Relaxed structures: HfVN2

In HfVN2, the spins of the V atoms were started parallel, alternating in sign from one plane of V to the next, or absent. Indices refer to the conventional cell of the ordered crystal (P4/mmm). On the cubic axes of the simpler crystal in which V and Hf aren't told apart, (001) is of the type {100}, (100) is of the type {110} and (110) is of the type {100}. The atoms, the lattice and the sizes of the moments relaxed in each state.

HfVN2 (P4/mmm), spins ferromagnetic, unstable to distortion according to a learned potential, relaxed in PBEsol (VASP):
{"group": "P4/mmm", "cell": {"a": 3.06, "c": 4.334}, "sites": [["Hf", "1d", 0.5, 0.5, 0.5], ["N", "1b", 0, 0, 0.5], ["N", "1c", 0.5, 0.5, 0], ["V", "1a", 0, 0, 0]]}

HfVN2 (P4/mmm), spins ferromagnetic, unstable to distortion according to a learned potential, relaxed in LAK (VASP) (doubtful):
{"group": "P4/mmm", "cell": {"a": 3.133, "c": 4.431}, "sites": [["Hf", "1d", 0.5, 0.5, 0.5], ["N", "1b", 0, 0, 0.5], ["N", "1c", 0.5, 0.5, 0], ["V", "1a", 0, 0, 0]]}

HfVN2 (P4/mmm), spins alternating (001) planes, relaxed in PBEsol (VASP):
{"group": "P4/mmm", "cell": {"a": 3.065, "c": 4.325}, "sites": [["Hf", "1d", 0.5, 0.5, 0.5], ["N", "1b", 0, 0, 0.5], ["N", "1c", 0.5, 0.5, 0], ["V", "1a", 0, 0, 0]]}

HfVN2 (P4/mmm), spins alternating (100) planes, relaxed in PBEsol (VASP):
{"group": "P4/mmm", "cell": {"a": 3.063, "c": 4.36}, "sites": [["Hf", "1d", 0.5, 0.5, 0.5], ["N", "1b", 0, 0, 0.5], ["N", "1c", 0.5, 0.5, 0], ["V", "1a", 0, 0, 0]]}

HfVN2 (P4/mmm), spins alternating (110) planes, relaxed in PBEsol (VASP):
{"group": "P4/mmm", "cell": {"a": 3.067, "c": 4.326}, "sites": [["Hf", "1d", 0.5, 0.5, 0.5], ["N", "1b", 0, 0, 0.5], ["N", "1c", 0.5, 0.5, 0], ["V", "1a", 0, 0, 0]]}

HfVN2 (P4/mmm), no spin, relaxed in PBEsol (VASP):
{"group": "P4/mmm", "cell": {"a": 3.059, "c": 4.317}, "sites": [["Hf", "1d", 0.5, 0.5, 0.5], ["N", "1b", 0, 0, 0.5], ["N", "1c", 0.5, 0.5, 0], ["V", "1a", 0, 0, 0]]}

HfVN2 (P4/mmm), no spin, relaxed in LAK (VASP):
{"group": "P4/mmm", "cell": {"a": 3.094, "c": 4.39}, "sites": [["Hf", "1d", 0.5, 0.5, 0.5], ["N", "1b", 0, 0, 0.5], ["N", "1c", 0.5, 0.5, 0], ["V", "1a", 0, 0, 0]]}
